Relaxed structures: SnGe7C4

The amount of Ga in SnGe7C4 was varied, by putting it in place of one C atom (site 2 of 4) in cells of 36, 24 and 12 atoms. In each cell the atoms and the lattice relaxed.

Ga substituting for C (site 2 of 4) in SnGe7C4 (Cm), 8.33% Ga, relaxed in PBEsol:
36
Lattice="6.778 -5.2452 0.0182 6.778 5.2452 0.0182 -2.3672 0 8.3307" pbc="T T T"
C 9.905 -1.784 0.878
C 3.094 0 0.87
C 9.905 1.784 0.878
Sn 7.158 0 1.042
Sn 7.135 -3.465 1.054
Sn 7.135 3.465 1.054
C 8.491 -1.753 1.518
C 1.658 0 1.524
C 8.491 1.753 1.518
Ge 4.699 -3.318 2.156
Ge 4.686 0 2.216
Ge 4.699 3.318 2.156
C 4.649 -1.677 3.31
C 4.649 1.677 3.31
Ge 8.342 -1.789 3.522
Ge 1.682 0 3.535
Ga 11.412 0 3.517
Ge 8.342 1.789 3.522
Ge 2.992 -1.765 4.401
Ge 2.992 1.765 4.401
Ge 6.167 -1.778 4.568
Ge 6.167 1.778 4.568
Ge 9.372 0 4.674
Ge -0.277 0 4.85
Ge 6.086 -3.449 6.335
Ge 6.118 0 6.264
Ge 6.086 3.449 6.335
Ge 3.294 -1.748 6.854
Ge 3.294 1.748 6.854
Ge 10.044 0 6.97
C 4.303 -3.503 7.239
C 4.328 0 7.227
C 4.303 3.503 7.239
Ge 1.059 -1.77 8.05
Ge 1.059 1.77 8.05
Ge 7.88 0 8.148

Ga substituting for C (site 2 of 4) in SnGe7C4 (Cm), 12.5% Ga, relaxed in PBEsol:
24
Lattice="-6.8088 1.7468 -0.019 0.0084 7.0195 0.009 2.3708 -3.5176 -8.3986" pbc="T T T"
C -1.314 -1.812 -7.606
C -1.333 1.792 -7.517
Sn -4.056 -0.042 -7.384
Sn -4.077 3.515 -7.368
C -2.75 1.743 -6.854
C -2.698 5.241 -6.923
Ge 0.284 -1.903 -6.311
Ge 0.259 1.892 -6.248
C 0.228 3.525 -5.105
Ga 0.243 -0.029 -4.911
Ge -2.875 5.191 -4.909
Ge -2.734 1.75 -4.836
Ge -1.41 3.518 -3.986
Ge -5.067 5.251 -3.873
Ge -1.755 -0.11 -3.726
Ge -4.717 1.826 -3.532
Ge -5.1 6.959 -2.102
Ge -5.119 3.609 -2.019
Ge -1.115 3.528 -1.505
Ge -1.151 -0.014 -1.402
C -0.11 1.762 -1.115
C -0.065 5.261 -1.115
Ge -3.338 3.562 -0.255
Ge -3.385 6.972 -0.3

Ga substituting for C (site 2 of 4) in SnGe7C4 (Cm), 25% Ga, relaxed in PBEsol:
12
Lattice="0 -3.5262 0 -6.9019 1.7631 -0.0429 2.3802 0 -8.636" pbc="T T T"
C -1.415 -1.763 -7.852
Sn -4.123 0 -7.648
C -2.782 -1.763 -7.108
Ge 0.254 -1.763 -6.709
Ga 0.215 0 -5.105
Ge -2.817 -1.763 -5.033
Ge -1.74 0 -3.843
Ge -4.842 -1.763 -3.725
Ge -5.176 0 -2.123
Ge -1.166 0 -1.45
C -0.082 -1.763 -1.152
Ge -3.457 0 -0.327
